Relaxed structures: YAl

One point defect at a time was put into YAl: Al vacancy; Al-on-Y antisite. The perfect cell has 32 atoms. Its lattice was held, and the atoms relaxed.

YAl (Pm-3m), relaxed in vdW-DF2 (VASP):
{"group": "Pm-3m", "cell": {"a": 3.652}, "sites": [["Al", "1b", 0.5, 0.5, 0.5], ["Y", "1a", 0, 0, 0]]}

A neutral Al vacancy in YAl (Pm-3m), 32-atom cell, relaxed in r2SCAN (VASP):
{"group": "Fm-3m", "cell": {"a": 14.408}, "sites": [["Al", "4a", 0, 0, 0], ["Al", "8c", 0.25, 0.25, 0.25], ["Al", "24d", 0, 0.25, 0.25], ["Al", "24e", 0, 0, 0.251], ["Y", "32f", 0.1217, 0.1217, 0.3783], ["Y", "32f", 0.1259, 0.1259, 0.1259]]}

A neutral Al vacancy in YAl (Pm-3m), 32-atom cell, relaxed in PBEsol (GPAW):
{"group": "Fm-3m", "cell": {"a": 14.251}, "sites": [["Al", "4a", 0, 0, 0], ["Al", "8c", 0.25, 0.25, 0.25], ["Al", "24d", 0, 0.25, 0.25], ["Al", "24e", 0, 0, 0.2499], ["Y", "32f", 0.1213, 0.1213, 0.3787], ["Y", "32f", 0.1261, 0.1261, 0.1261]]}

A neutral Al vacancy in YAl (Pm-3m), 32-atom cell, relaxed in vdW-DF2 (VASP):
{"group": "Fm-3m", "cell": {"a": 14.609}, "sites": [["Al", "4a", 0, 0, 0], ["Al", "8c", 0.25, 0.25, 0.25], ["Al", "24d", 0, 0.25, 0.25], ["Al", "24e", 0, 0, 0.2527], ["Y", "32f", 0.1224, 0.1224, 0.3776], ["Y", "32f", 0.1255, 0.1255, 0.1255]]}

A neutral Al-on-Y antisite in YAl (Pm-3m), 32-atom cell, relaxed in r2SCAN (VASP):
{"group": "Fm-3m", "cell": {"a": 14.408}, "sites": [["Al", "4a", 0, 0, 0], ["Al", "32f", 0.1185, 0.1185, 0.1185], ["Al", "32f", 0.1245, 0.1245, 0.3755], ["Y", "4b", 0, 0, 0.5], ["Y", "8c", 0.25, 0.25, 0.25], ["Y", "24d", 0, 0.25, 0.25], ["Y", "24e", 0, 0, 0.2456]]}

A neutral Al-on-Y antisite in YAl (Pm-3m), 32-atom cell, relaxed in PBEsol (GPAW):
{"group": "Fm-3m", "cell": {"a": 14.251}, "sites": [["Al", "4a", 0, 0, 0], ["Al", "32f", 0.1202, 0.1202, 0.1202], ["Al", "32f", 0.1243, 0.1243, 0.3757], ["Y", "4b", 0, 0, 0.5], ["Y", "8c", 0.25, 0.25, 0.25], ["Y", "24d", 0, 0.25, 0.25], ["Y", "24e", 0, 0, 0.2442]]}

A neutral Al-on-Y antisite in YAl (Pm-3m), 32-atom cell, relaxed in vdW-DF2 (VASP):
{"group": "Fm-3m", "cell": {"a": 14.609}, "sites": [["Al", "4a", 0, 0, 0], ["Al", "32f", 0.1199, 0.1199, 0.1199], ["Al", "32f", 0.1246, 0.1246, 0.3754], ["Y", "4b", 0, 0, 0.5], ["Y", "8c", 0.25, 0.25, 0.25], ["Y", "24d", 0, 0.25, 0.25], ["Y", "24e", 0, 0, 0.2443]]}
